Tetragonal BeNa2F4 from first principles

This crystal was built from BeAg2F4 (I-42m) by replacing Ag by Au, then replacing Au by Na.

How was it computed?
Structure relaxed by r2SCAN in the program VASP. Also run on that structure: the hybrid HSE06 (Quantum ESPRESSO). Relaxed separately: PBEsol (VASP) and the machine-learned potential SevenNet-0.

Computing times, on virtual CPUs of a shared AMD EPYC server
Method | k-points | One run
r2SCAN (VASP) | 6×6×6 | not given
r2SCAN (GPAW) | 6×6×6 | 2.2 min on 2 CPUs
PBEsol (VASP) | 6×6×6 | not given
r2SCAN+D3(BJ) (GPAW) | 6×6×6 | 1.7 min on 2 CPUs
TASK (VASP) | 6×6×6 | not given
HSE06 (Quantum ESPRESSO) | 4×4×4 | not given
HSE06+BSE (VASP) | 6×6×6 | not given
SevenNet-0 | n/a | under 1 s on 1 CPU
One run is the wall time to compute the 7-atom cell from scratch, at fixed geometry with those k-points, plus any analysis of its bands, orbitals and charges, which differs between methods. The time of a method with +BSE in its name includes its semilocal bands and screening, but not the run whose gap it borrows.

A machine-learned potential finds that this structure, once disturbed, distorts and gains at least 44 meV per atom.

What does the calculation predict?
Property | Method and value
Band gap (eV) | r2SCAN gives 7.79, HSE06 gives 9.11, PBEsol gives 6.61
Formation energy (eV/atom) | r2SCAN gives −3.175, PBEsol gives −2.926, SevenNet-0 gives −2.916
Volume per atom (Å³) | r2SCAN gives 11.98, PBEsol gives 12.83, SevenNet-0 gives 13.35
Mean static permittivity | PBEsol gives 8.9
Harmonic-mean electron mass (m_e) | r2SCAN gives 0.621, PBEsol gives 0.623
Harmonic-mean hole mass (m_e) | r2SCAN gives 4.20, PBEsol gives 4.68
Long-wavelength refractive index | PBEsol gives 1.34
Highest TO phonon at Γ (cm⁻¹) | PBEsol gives 793, SevenNet-0 gives 776

In r2SCAN the gap is indirect; the valence edge is mainly F p; the conduction edge is mainly Na s and F s. In GPAW, r2SCAN gives a volume per atom of 12.30 Å³. Excitons were added by the Bethe-Salpeter equation (HSE06+BSE, in VASP), on PBEsol bands moved rigidly to the gap of HSE06. In tests, such excitons' binding energies lay up to 35% above those of published calculations. The ions are held still. In a polar crystal their screening weakens the real binding, at times severalfold if it is well under 1 eV. The equation's k-mesh and limited bands can put its refractive index 5% off, or 10% near the absorption edge. HSE06's gap is often 1 to 3 eV too narrow in a wide-gap crystal, and about 1 eV in a thin film, which puts the excitons too low by as much, and an index up to 15% too high. In HSE06+BSE, the lowest direct exciton's binding energy is 1.96 eV, the lowest bright exciton's energy is 7.46 eV and the mean refractive index at 589 nm is 1.39. The binding energy counts from the smallest direct gap, and that exciton is bright.

What is known of its stability?
At 0 K, PBEsol finds it unstable against strain.

Where are the atoms?
{"space_group": "I-42m (No. 121)", "abc_angstrom": [5.46, 5.46, 5.623], "angles": [90, 90, 90], "sites": [["Be", "2a", 0, 0, 0], ["F", "8i", 0.3347, 0.3347, 0.3405], ["Na", "4c", 0, 0.5, 0]]}